Relaxed structures: Ta3B2

In Ta3B2, one B atom in 12 was replaced by O or P. All runs used one cell of 30 atoms, in which the atoms and the lattice relaxed.

O substituting for B in Ta3B2 (P4/mbm), 1 in 12, relaxed in r2SCAN (VASP):
{"group": "Amm2", "cell": {"a": 9.883, "b": 8.736, "c": 8.834}, "sites": [["B", "2a", 0, 0, 0.1284], ["B", "4c", 0.3291, 0, 0.8954], ["B", "4c", 0.3344, 0, 0.1135], ["B", "4d", 0, 0.1089, 0.4955], ["B", "8f", 0.3353, 0.1111, 0.5007], ["O", "2a", 0, 0, 0.802], ["Ta", "2b", 0.5, 0, 0.3246], ["Ta", "2b", 0.5, 0, 0.6791], ["Ta", "4c", 0.1671, 0, 0.3274], ["Ta", "4c", 0.1746, 0, 0.6698], ["Ta", "4d", 0, 0.2469, 0.7533], ["Ta", "4e", 0.5, 0.1759, 0.0028], ["Ta", "8f", 0.1687, 0.1808, 0.009], ["Ta", "8f", 0.3333, 0.2495, 0.753]]}

O substituting for B in Ta3B2 (P4/mbm), 1 in 12, relaxed in PBEsol (GPAW):
{"group": "Amm2", "cell": {"a": 9.829, "b": 8.693, "c": 8.784}, "sites": [["B", "2a", 0, 0, 0.1288], ["B", "4c", 0.3297, 0, 0.895], ["B", "4c", 0.3342, 0, 0.1131], ["B", "4d", 0, 0.1088, 0.4965], ["B", "8f", 0.3352, 0.111, 0.5005], ["O", "2a", 0, 0, 0.8063], ["Ta", "2b", 0.5, 0, 0.3242], ["Ta", "2b", 0.5, 0, 0.6791], ["Ta", "4c", 0.1672, 0, 0.3274], ["Ta", "4c", 0.1744, 0, 0.6708], ["Ta", "4d", 0, 0.2467, 0.7526], ["Ta", "4e", 0.5, 0.1763, 0.0026], ["Ta", "8f", 0.1686, 0.1804, 0.0081], ["Ta", "8f", 0.3333, 0.2497, 0.7528]]}

P substituting for B in Ta3B2 (P4/mbm), 1 in 12, relaxed in r2SCAN (VASP):
{"group": "Amm2", "cell": {"a": 9.925, "b": 8.777, "c": 8.816}, "sites": [["B", "2a", 0, 0, 0.1233], ["B", "4c", 0.3345, 0, 0.1096], ["B", "4c", 0.3346, 0, 0.8908], ["B", "4d", 0, 0.1082, 0.4989], ["B", "8f", 0.3351, 0.1095, 0.4995], ["P", "2a", 0, 0, 0.8858], ["Ta", "2b", 0.5, 0, 0.3228], ["Ta", "2b", 0.5, 0, 0.6764], ["Ta", "4c", 0.1686, 0, 0.3241], ["Ta", "4c", 0.1709, 0, 0.6702], ["Ta", "4d", 0, 0.2469, 0.2483], ["Ta", "4e", 0.5, 0.1764, 0.0001], ["Ta", "8f", 0.1708, 0.1799, 0.0021], ["Ta", "8f", 0.3347, 0.25, 0.2504]]}

P substituting for B in Ta3B2 (P4/mbm), 1 in 12, relaxed in PBEsol (GPAW):
{"group": "Amm2", "cell": {"a": 9.869, "b": 8.739, "c": 8.774}, "sites": [["B", "2a", 0, 0, 0.1234], ["B", "4c", 0.3345, 0, 0.1096], ["B", "4c", 0.3346, 0, 0.8907], ["B", "4d", 0, 0.1084, 0.4989], ["B", "8f", 0.3352, 0.1095, 0.4994], ["P", "2a", 0, 0, 0.8856], ["Ta", "2b", 0.5, 0, 0.3225], ["Ta", "2b", 0.5, 0, 0.6768], ["Ta", "4c", 0.1687, 0, 0.3239], ["Ta", "4c", 0.171, 0, 0.6703], ["Ta", "4d", 0, 0.2467, 0.2482], ["Ta", "4e", 0.5, 0.1767, 0.0001], ["Ta", "8f", 0.1709, 0.1803, 0.0022], ["Ta", "8f", 0.3347, 0.2499, 0.2504]]}
